Relaxed structures: Bi2Te2Se

Shear strain was applied to Bi2Te2Se between [11-20] and [1-100]. The strain is the decrease of the right angle between them, in hundredths of a radian. Only the atoms relaxed in the strained cells.

Bi2Te2Se (R-3m), relaxed in r2SCAN+D4 (our DFT code):
{"group": "R-3m", "cell": {"a": 4.309, "c": 31.059}, "sites": [["Bi", "6c", 0, 0, 0.3929], ["Se", "3a", 0, 0, 0], ["Te", "6c", 0, 0, 0.2173]]}

Bi2Te2Se (R-3m), relaxed in HSE06+D3(BJ) (our DFT code):
{"group": "R-3m", "cell": {"a": 4.236, "c": 29.498}, "sites": [["Bi", "6c", 0, 0, 0.3949], ["Se", "3a", 0, 0, 0], ["Te", "6c", 0, 0, 0.2124]]}

Bi2Te2Se (R-3m), relaxed in rev-vdW-DF2 (CP2K):
{"group": "R-3m", "cell": {"a": 4.38, "c": 30.619}, "sites": [["Bi", "6c", 0, 0, 0.3942], ["Se", "3a", 0, 0, 0], ["Te", "6c", 0, 0, 0.2141]]}

Bi2Te2Se (R-3m), +1.8% shear strain between [11-20] and [1-100], relaxed in r2SCAN+D3(BJ) (our DFT code):
{"group": "P-1", "cell": {"a": 4.269, "b": 4.302, "c": 10.568, "alpha": 78.38, "beta": 78.41, "gamma": 60.78}, "sites": [["Bi", "2i", 0.3931, 0.3958, 0.8203], ["Se", "1a", 0, 0, 0], ["Te", "2i", 0.2166, 0.211, 0.3503]]}

Bi2Te2Se (R-3m), +1.8% shear strain between [11-20] and [1-100], relaxed in rVV10 (our DFT code):
{"group": "P-1", "cell": {"a": 4.361, "b": 4.395, "c": 10.475, "alpha": 78.02, "beta": 78.05, "gamma": 60.78}, "sites": [["Bi", "2i", 0.3948, 0.396, 0.8157], ["Se", "1a", 0, 0, 0], ["Te", "2i", 0.2134, 0.2092, 0.3596]]}

Bi2Te2Se (R-3m), +1.8% shear strain between [11-20] and [1-100], relaxed in LDA (VASP):
{"group": "P-1", "cell": {"a": 4.241, "b": 4.274, "c": 10.083, "alpha": 77.89, "beta": 77.92, "gamma": 60.78}, "sites": [["Bi", "2i", 0.3948, 0.3963, 0.8155], ["Se", "1a", 0, 0, 0], ["Te", "2i", 0.2116, 0.2072, 0.3652]]}

Bi2Te2Se (R-3m), +1.8% shear strain between [11-20] and [1-100], relaxed in r2SCAN+D4 (our DFT code):
{"group": "P-1", "cell": {"a": 4.276, "b": 4.309, "c": 10.642, "alpha": 78.44, "beta": 78.47, "gamma": 60.78}, "sites": [["Bi", "2i", 0.3928, 0.3956, 0.8213], ["Se", "1a", 0, 0, 0], ["Te", "2i", 0.2173, 0.2116, 0.348]]}

Bi2Te2Se (R-3m), +1.8% shear strain between [11-20] and [1-100], relaxed in HSE06+D3(BJ) (our DFT code):
{"group": "P-1", "cell": {"a": 4.204, "b": 4.237, "c": 10.126, "alpha": 78.05, "beta": 78.08, "gamma": 60.78}, "sites": [["Bi", "2i", 0.3943, 0.3974, 0.8152], ["Se", "1a", 0, 0, 0], ["Te", "2i", 0.2129, 0.2075, 0.3626]]}

Bi2Te2Se (R-3m), +1.8% shear strain between [11-20] and [1-100], relaxed in rev-vdW-DF2 (CP2K):
{"group": "P-1", "cell": {"a": 4.346, "b": 4.38, "c": 10.508, "alpha": 78.1, "beta": 78.13, "gamma": 60.78}, "sites": [["Bi", "2i", 0.3941, 0.3961, 0.8173], ["Se", "1a", 0, 0, 0], ["Te", "2i", 0.2141, 0.2093, 0.3579]]}

Bi2Te2Se (R-3m), +3.6% shear strain between [11-20] and [1-100], relaxed in r2SCAN+D3(BJ) (our DFT code):
{"group": "P-1", "cell": {"a": 4.235, "b": 4.303, "c": 10.564, "alpha": 78.5, "beta": 78.56, "gamma": 61.56}, "sites": [["Bi", "2i", 0.3931, 0.398, 0.8203], ["Se", "1a", 0, 0, 0], ["Te", "2i", 0.2164, 0.2056, 0.3502]]}

Bi2Te2Se (R-3m), +3.6% shear strain between [11-20] and [1-100], relaxed in rVV10 (our DFT code):
{"group": "P-1", "cell": {"a": 4.327, "b": 4.396, "c": 10.471, "alpha": 78.14, "beta": 78.21, "gamma": 61.56}, "sites": [["Bi", "2i", 0.3947, 0.3975, 0.8157], ["Se", "1a", 0, 0, 0], ["Te", "2i", 0.2133, 0.2048, 0.3595]]}

Bi2Te2Se (R-3m), +3.6% shear strain between [11-20] and [1-100], relaxed in LDA (VASP):
{"group": "P-1", "cell": {"a": 4.208, "b": 4.275, "c": 10.078, "alpha": 78.01, "beta": 78.08, "gamma": 61.56}, "sites": [["Bi", "2i", 0.3946, 0.3976, 0.8155], ["Se", "1a", 0, 0, 0], ["Te", "2i", 0.2117, 0.203, 0.3651]]}

Bi2Te2Se (R-3m), +3.6% shear strain between [11-20] and [1-100], relaxed in r2SCAN+D4 (our DFT code):
{"group": "P-1", "cell": {"a": 4.242, "b": 4.31, "c": 10.638, "alpha": 78.56, "beta": 78.62, "gamma": 61.56}, "sites": [["Bi", "2i", 0.3928, 0.398, 0.8213], ["Se", "1a", 0, 0, 0], ["Te", "2i", 0.2171, 0.206, 0.3479]]}

Bi2Te2Se (R-3m), +3.6% shear strain between [11-20] and [1-100], relaxed in HSE06+D3(BJ) (our DFT code):
{"group": "P-1", "cell": {"a": 4.171, "b": 4.237, "c": 10.122, "alpha": 78.17, "beta": 78.24, "gamma": 61.56}, "sites": [["Bi", "2i", 0.3948, 0.3983, 0.8152], ["Se", "1a", 0, 0, 0], ["Te", "2i", 0.2124, 0.2034, 0.3625]]}

Bi2Te2Se (R-3m), +3.6% shear strain between [11-20] and [1-100], relaxed in rev-vdW-DF2 (CP2K):
{"group": "P-1", "cell": {"a": 4.312, "b": 4.381, "c": 10.504, "alpha": 78.22, "beta": 78.28, "gamma": 61.56}, "sites": [["Bi", "2i", 0.3941, 0.3979, 0.8174], ["Se", "1a", 0, 0, 0], ["Te", "2i", 0.214, 0.2047, 0.3577]]}

Bi2Te2Se (R-3m), +5.4% shear strain between [11-20] and [1-100], relaxed in r2SCAN+D3(BJ) (our DFT code):
{"group": "P-1", "cell": {"a": 4.202, "b": 4.304, "c": 10.559, "alpha": 78.61, "beta": 78.71, "gamma": 62.34}, "sites": [["Bi", "2i", 0.393, 0.4005, 0.8204], ["Se", "1a", 0, 0, 0], ["Te", "2i", 0.2162, 0.2002, 0.3501]]}

Bi2Te2Se (R-3m), +5.4% shear strain between [11-20] and [1-100], relaxed in rVV10 (our DFT code):
{"group": "P-1", "cell": {"a": 4.293, "b": 4.396, "c": 10.466, "alpha": 78.26, "beta": 78.36, "gamma": 62.34}, "sites": [["Bi", "2i", 0.3946, 0.3989, 0.8158], ["Se", "1a", 0, 0, 0], ["Te", "2i", 0.2132, 0.2006, 0.3594]]}

Bi2Te2Se (R-3m), +5.4% shear strain between [11-20] and [1-100], relaxed in LDA (VASP):
{"group": "P-1", "cell": {"a": 4.175, "b": 4.276, "c": 10.073, "alpha": 78.13, "beta": 78.24, "gamma": 62.34}, "sites": [["Bi", "2i", 0.3942, 0.3993, 0.8156], ["Se", "1a", 0, 0, 0], ["Te", "2i", 0.2118, 0.1985, 0.3649]]}

Bi2Te2Se (R-3m), +5.4% shear strain between [11-20] and [1-100], relaxed in r2SCAN+D4 (our DFT code):
{"group": "P-1", "cell": {"a": 4.209, "b": 4.311, "c": 10.633, "alpha": 78.67, "beta": 78.77, "gamma": 62.34}, "sites": [["Bi", "2i", 0.3927, 0.4007, 0.8213], ["Se", "1a", 0, 0, 0], ["Te", "2i", 0.2169, 0.2004, 0.3478]]}

Bi2Te2Se (R-3m), +5.4% shear strain between [11-20] and [1-100], relaxed in HSE06+D3(BJ) (our DFT code):
{"group": "P-1", "cell": {"a": 4.138, "b": 4.238, "c": 10.117, "alpha": 78.29, "beta": 78.4, "gamma": 62.34}, "sites": [["Bi", "2i", 0.3946, 0.4001, 0.8153], ["Se", "1a", 0, 0, 0], ["Te", "2i", 0.2123, 0.1988, 0.3623]]}

Bi2Te2Se (R-3m), +5.4% shear strain between [11-20] and [1-100], relaxed in rev-vdW-DF2 (CP2K):
{"group": "P-1", "cell": {"a": 4.278, "b": 4.382, "c": 10.499, "alpha": 78.34, "beta": 78.44, "gamma": 62.34}, "sites": [["Bi", "2i", 0.394, 0.3997, 0.8174], ["Se", "1a", 0, 0, 0], ["Te", "2i", 0.2138, 0.2002, 0.3576]]}
